Relaxed structures: Ti4Nb4C5

Biaxial strain was applied to Ti4Nb4C5 in the (001) plane. Positive strain is tensile. Indices refer to the conventional cell of the ordered crystal (Cm). The atoms and the rest of the lattice relaxed, so that the only stress is the imposed one.

Ti4Nb4C5 (Cm), +1.2% biaxial strain in the (001) plane, relaxed in PBEsol (VASP):
{"group": "Cm", "cell": {"a": 10.591, "b": 6.224, "c": 6.089, "beta": 124.52}, "sites": [["C", "2a", 0.002, 0, 0.5053], ["C", "2a", 0.0046, 0, 0.9967], ["C", "2a", 0.4978, 0, 0.505], ["C", "4b", 0.2517, 0.2466, 0.5025], ["Nb", "2a", 0.2496, 0.5, 0.7433], ["Nb", "2a", 0.2521, 0.5, 0.2552], ["Nb", "4b", 0.0049, 0.2461, 0.2589], ["Ti", "2a", 0.2447, 0, 0.7355], ["Ti", "2a", 0.2518, 0, 0.2655], ["Ti", "4b", 0.4922, 0.2574, 0.7354]]}

Ti4Nb4C5 (Cm), +2.4% biaxial strain in the (001) plane, relaxed in PBEsol (VASP):
{"group": "Cm", "cell": {"a": 10.532, "b": 6.298, "c": 6.07, "beta": 123.54}, "sites": [["C", "2a", 0.0018, 0, 0.5046], ["C", "2a", 0.0044, 0, 0.9968], ["C", "2a", 0.4979, 0, 0.5047], ["C", "4b", 0.2517, 0.2465, 0.5028], ["Nb", "2a", 0.2486, 0.5, 0.7427], ["Nb", "2a", 0.2534, 0.5, 0.2572], ["Nb", "4b", 0.0062, 0.2455, 0.2601], ["Ti", "2a", 0.2431, 0, 0.7335], ["Ti", "2a", 0.2528, 0, 0.2664], ["Ti", "4b", 0.4911, 0.258, 0.7342]]}

Ti4Nb4C5 (Cm), +3.6% biaxial strain in the (001) plane, relaxed in PBEsol (VASP):
{"group": "Cm", "cell": {"a": 10.48, "b": 6.372, "c": 6.055, "beta": 122.59}, "sites": [["C", "2a", 0.0017, 0, 0.504], ["C", "2a", 0.0043, 0, 0.9969], ["C", "2a", 0.4981, 0, 0.5047], ["C", "4b", 0.2517, 0.2465, 0.503], ["Nb", "2a", 0.2476, 0.5, 0.7418], ["Nb", "2a", 0.2545, 0.5, 0.259], ["Nb", "4b", 0.0076, 0.2448, 0.2615], ["Ti", "2a", 0.2416, 0, 0.7313], ["Ti", "2a", 0.254, 0, 0.2675], ["Ti", "4b", 0.4899, 0.2588, 0.7329]]}

Ti4Nb4C5 (Cm), +3.6% biaxial strain in the (001) plane, other dimensions held, relaxed in PBEsol (VASP):
{"group": "Cm", "cell": {"a": 10.698, "b": 6.372, "c": 6.186, "beta": 123.93}, "sites": [["C", "2a", 0.0017, 0, 0.5039], ["C", "2a", 0.0039, 0, 0.9974], ["C", "2a", 0.4982, 0, 0.5042], ["C", "4b", 0.2515, 0.2474, 0.5025], ["Nb", "2a", 0.2487, 0.5, 0.7398], ["Nb", "2a", 0.2546, 0.5, 0.2619], ["Nb", "4b", 0.0069, 0.2442, 0.2625], ["Ti", "2a", 0.2421, 0, 0.7285], ["Ti", "2a", 0.253, 0, 0.27], ["Ti", "4b", 0.4905, 0.2594, 0.7322]]}
